Relaxed structures: CrIr2Rh

Films of CrIr2Rh with (100) faces were cut to different thicknesses. Each has the bulk's composition, and bare surfaces. The in-plane lattice was held at the bulk's, and all atoms relaxed.

The (100) surface of CrIr2Rh (I-4m2), 3.8 Å film, spin-polarized, relaxed in r2SCAN (doubtful):
8
Lattice="3.7941 0 0 0 7.5961 0 0 0 14.8785" pbc="T T F"
Cr 1.897 3.551 6.21
Rh 0 6.002 6.36
Ir 0 1.709 6.85
Ir 1.897 0.133 6.895
Ir 0 3.931 7.983
Ir 1.897 5.507 8.029
Rh 1.897 2.204 8.518
Cr 0 7.349 8.669

The (100) surface of CrIr2Rh (I-4m2), 3.8 Å film, spin-polarized, relaxed in PBEsol (doubtful: this method may have relaxed the cell to another structure than the given one):
8
Lattice="3.7572 0 0 0 7.5405 0 0 0 14.8785" pbc="T T F"
Rh 0 5.783 6.343
Ir 1.879 0.12 6.649
Cr 1.879 3.584 6.639
Ir 0 1.824 6.802
Ir 1.879 5.594 8.076
Ir 0 3.89 8.229
Cr 0 7.354 8.239
Rh 1.879 2.013 8.535

The (100) surface of CrIr2Rh (I-4m2), 5.6 Å film, spin-polarized, relaxed in r2SCAN:
12
Lattice="3.7941 0 0 0 7.5961 0 0 0 16.757" pbc="T T F"
Cr 1.897 3.763 6.478
Rh 0 5.782 6.544
Ir 1.897 0.022 6.586
Ir 0 1.811 6.571
Rh 1.897 1.948 8.379
Ir 0 3.808 8.379
Ir 1.897 5.678 8.379
Cr 0 7.588 8.379
Ir 1.897 0.022 10.171
Ir 0 1.811 10.186
Rh 0 5.782 10.213
Cr 1.897 3.763 10.279

The (100) surface of CrIr2Rh (I-4m2), 5.6 Å film, spin-polarized, relaxed in PBEsol:
12
Lattice="3.7572 0 0 0 7.5405 0 0 0 16.757" pbc="T T F"
Ir 1.879 0.017 6.592
Ir 0 1.824 6.58
Cr 1.879 3.739 6.563
Rh 0 5.715 6.556
Rh 1.879 1.904 8.379
Ir 0 3.778 8.379
Ir 1.879 5.664 8.379
Cr 0 7.537 8.379
Ir 1.879 0.017 10.165
Ir 0 1.824 10.177
Cr 1.879 3.739 10.194
Rh 0 5.715 10.201

The (100) surface of CrIr2Rh (I-4m2), 7.5 Å film, spin-polarized, relaxed in r2SCAN:
16
Lattice="3.7941 0 0 0 7.5961 0 0 0 18.6355" pbc="T T F"
Cr 1.897 3.739 6.419
Rh 0 5.814 6.508
Ir 1.897 0.042 6.586
Ir 0 1.78 6.58
Ir 0 3.802 8.264
Ir 1.897 5.701 8.321
Cr 0 0.002 8.394
Rh 1.897 1.907 8.426
Cr 1.897 3.8 10.241
Rh 0 5.705 10.21
Ir 0 1.903 10.315
Ir 1.897 0.004 10.372
Ir 0 3.84 12.049
Rh 1.897 2.016 12.127
Ir 1.897 5.578 12.056
Cr 0 7.537 12.217

The (100) surface of CrIr2Rh (I-4m2), 7.5 Å film, spin-polarized, relaxed in PBEsol:
16
Lattice="3.7572 0 0 0 7.5405 0 0 0 18.6355" pbc="T T F"
Rh 0 5.709 6.547
Ir 1.879 0.03 6.595
Ir 0 1.836 6.605
Cr 1.879 3.718 6.601
Ir 0 3.774 8.309
Ir 1.879 5.655 8.333
Cr 0 7.538 8.287
Rh 1.879 1.902 8.415
Rh 0 5.672 10.22
Ir 1.879 0.004 10.326
Ir 0 1.884 10.302
Cr 1.879 3.768 10.349
Ir 0 3.8 12.04
Ir 1.879 5.607 12.031
Cr 0 7.488 12.034
Rh 1.879 1.939 12.089
